Relaxed structures: CuGaTe2

In CuGaTe2, one Ga atom in 10 was replaced by Al or Cd. All runs used one cell of 40 atoms, in which the atoms and the lattice relaxed.

CuGaTe2 (I-42d), relaxed in r2SCAN+D4:
{"group": "I-42d", "cell": {"a": 6.004, "c": 11.962}, "sites": [["Cu", "4a", 0, 0, 0], ["Ga", "4b", 0, 0, 0.5], ["Te", "8d", 0.2386, 0.25, 0.125]]}

CuGaTe2 (started in I-42d), relaxed in HSE12:
{"group": "I-4", "cell": {"a": 6.055, "c": 12.018}, "sites": [["Cu", "2a", 0, 0, 0], ["Cu", "2d", 0, 0.5, 0.75], ["Ga", "2b", 0, 0, 0.5], ["Ga", "2c", 0, 0.5, 0.25], ["Te", "8g", 0.2444, 0.7502, 0.8751]]}

Al substituting for Ga in CuGaTe2 (I-42d), 1 in 10, relaxed in r2SCAN:
{"group": "I-4", "cell": {"a": 13.49, "c": 12.018}, "sites": [["Al", "2c", 0, 0.5, 0.25], ["Cu", "2b", 0, 0, 0.5], ["Cu", "2d", 0, 0.5, 0.75], ["Cu", "8g", 0.1, 0.8004, 0.2503], ["Cu", "8g", 0.1003, 0.2999, 0.9999], ["Ga", "2a", 0, 0, 0], ["Ga", "8g", 0.0999, 0.7999, 0.7501], ["Ga", "8g", 0.0999, 0.2998, 0.5001], ["Te", "8g", 0.0456, 0.1476, 0.375], ["Te", "8g", 0.0479, 0.6539, 0.1254], ["Te", "8g", 0.0523, 0.6455, 0.625], ["Te", "8g", 0.0545, 0.1523, 0.8751], ["Te", "8g", 0.2455, 0.7478, 0.3749]]}

Al substituting for Ga in CuGaTe2 (I-42d), 1 in 10, relaxed in PBEsol:
{"group": "I-4", "cell": {"a": 13.386, "c": 11.952}, "sites": [["Al", "2c", 0, 0.5, 0.25], ["Cu", "2b", 0, 0, 0.5], ["Cu", "2d", 0, 0.5, 0.75], ["Cu", "8g", 0.1, 0.8004, 0.2503], ["Cu", "8g", 0.1003, 0.2999, 0], ["Ga", "2a", 0, 0, 0], ["Ga", "8g", 0.0999, 0.7999, 0.7501], ["Ga", "8g", 0.0999, 0.2997, 0.5002], ["Te", "8g", 0.0443, 0.147, 0.375], ["Te", "8g", 0.0473, 0.6554, 0.1252], ["Te", "8g", 0.053, 0.6441, 0.625], ["Te", "8g", 0.0558, 0.1529, 0.875], ["Te", "8g", 0.2441, 0.7471, 0.3749]]}

Al substituting for Ga in CuGaTe2 (I-42d), 1 in 10, relaxed in HSE12:
{"group": "I-4", "cell": {"a": 13.543, "c": 12.017}, "sites": [["Al", "2c", 0, 0.5, 0.25], ["Cu", "2b", 0, 0, 0.5], ["Cu", "2d", 0, 0.5, 0.75], ["Cu", "8g", 0.1, 0.8004, 0.2502], ["Cu", "8g", 0.1002, 0.2999, 0.0001], ["Ga", "2a", 0, 0, 0], ["Ga", "8g", 0.0999, 0.2999, 0.5], ["Ga", "8g", 0.1, 0.7999, 0.7501], ["Te", "8g", 0.0479, 0.1487, 0.3751], ["Te", "8g", 0.049, 0.6518, 0.1254], ["Te", "8g", 0.0512, 0.6477, 0.6248], ["Te", "8g", 0.0521, 0.1512, 0.8752], ["Te", "8g", 0.2478, 0.749, 0.3751]]}

Al substituting for Ga in CuGaTe2 (I-42d), 1 in 10, relaxed in HSE06:
{"group": "I-4", "cell": {"a": 13.552, "c": 12.04}, "sites": [["Al", "2c", 0, 0.5, 0.25], ["Cu", "2b", 0, 0, 0.5], ["Cu", "2d", 0, 0.5, 0.75], ["Cu", "8g", 0.1, 0.8004, 0.2502], ["Cu", "8g", 0.1002, 0.2999, 0.0001], ["Ga", "2a", 0, 0, 0], ["Ga", "8g", 0.0999, 0.2999, 0.5], ["Ga", "8g", 0.0999, 0.7999, 0.7501], ["Te", "8g", 0.0474, 0.1484, 0.375], ["Te", "8g", 0.0487, 0.6522, 0.1255], ["Te", "8g", 0.0515, 0.6472, 0.6248], ["Te", "8g", 0.0527, 0.1515, 0.8752], ["Te", "8g", 0.2473, 0.7488, 0.3751]]}

Cd substituting for Ga in CuGaTe2 (I-42d), 1 in 10, relaxed in r2SCAN:
{"group": "I-4", "cell": {"a": 13.514, "c": 12.063}, "sites": [["Cd", "2c", 0, 0.5, 0.25], ["Cu", "2b", 0, 0, 0.5], ["Cu", "2d", 0, 0.5, 0.75], ["Cu", "8g", 0.0981, 0.8013, 0.2495], ["Cu", "8g", 0.1005, 0.298, 0.9963], ["Ga", "2a", 0, 0, 0], ["Ga", "8g", 0.1021, 0.7998, 0.7494], ["Ga", "8g", 0.1033, 0.3005, 0.5021], ["Te", "8g", 0.0462, 0.1486, 0.3765], ["Te", "8g", 0.0495, 0.6618, 0.1174], ["Te", "8g", 0.0518, 0.6456, 0.6252], ["Te", "8g", 0.053, 0.1511, 0.8723], ["Te", "8g", 0.2421, 0.7459, 0.3731]]}

Cd substituting for Ga in CuGaTe2 (I-42d), 1 in 10, relaxed in PBEsol:
{"group": "I-4", "cell": {"a": 13.406, "c": 11.988}, "sites": [["Cd", "2c", 0, 0.5, 0.25], ["Cu", "2b", 0, 0, 0.5], ["Cu", "2d", 0, 0.5, 0.75], ["Cu", "8g", 0.098, 0.8014, 0.2498], ["Cu", "8g", 0.1006, 0.2979, 0.9965], ["Ga", "2a", 0, 0, 0], ["Ga", "8g", 0.102, 0.7996, 0.7495], ["Ga", "8g", 0.1032, 0.3007, 0.5018], ["Te", "8g", 0.045, 0.1479, 0.3766], ["Te", "8g", 0.0484, 0.6625, 0.1183], ["Te", "8g", 0.0526, 0.6441, 0.625], ["Te", "8g", 0.0544, 0.1518, 0.8724], ["Te", "8g", 0.2408, 0.7455, 0.3734]]}

Cd substituting for Ga in CuGaTe2 (I-42d), 1 in 10, relaxed in r2SCAN+D4:
{"group": "I-4", "cell": {"a": 13.451, "c": 12.006}, "sites": [["Cd", "2c", 0, 0.5, 0.25], ["Cu", "2b", 0, 0, 0.5], ["Cu", "2d", 0, 0.5, 0.75], ["Cu", "8g", 0.098, 0.8013, 0.2496], ["Cu", "8g", 0.1006, 0.2979, 0.9962], ["Ga", "2a", 0, 0, 0], ["Ga", "8g", 0.1021, 0.7998, 0.7494], ["Ga", "8g", 0.1033, 0.3005, 0.5022], ["Te", "8g", 0.0462, 0.1486, 0.3766], ["Te", "8g", 0.0494, 0.6619, 0.1174], ["Te", "8g", 0.0519, 0.6455, 0.6252], ["Te", "8g", 0.053, 0.1511, 0.8723], ["Te", "8g", 0.2419, 0.7459, 0.3731]]}

Cd substituting for Ga in CuGaTe2 (I-42d), 1 in 10, relaxed in HSE06:
{"group": "I-4", "cell": {"a": 13.579, "c": 12.069}, "sites": [["Cd", "2c", 0, 0.5, 0.25], ["Cu", "2b", 0, 0, 0.5], ["Cu", "2d", 0, 0.5, 0.75], ["Cu", "8g", 0.0982, 0.8016, 0.249], ["Cu", "8g", 0.1005, 0.2981, 0.9967], ["Ga", "2a", 0, 0, 0], ["Ga", "8g", 0.1022, 0.7998, 0.7493], ["Ga", "8g", 0.1032, 0.3005, 0.5019], ["Te", "8g", 0.0478, 0.1494, 0.3765], ["Te", "8g", 0.0503, 0.6606, 0.1174], ["Te", "8g", 0.051, 0.1505, 0.8727], ["Te", "8g", 0.051, 0.6474, 0.625], ["Te", "8g", 0.2437, 0.747, 0.3729]]}
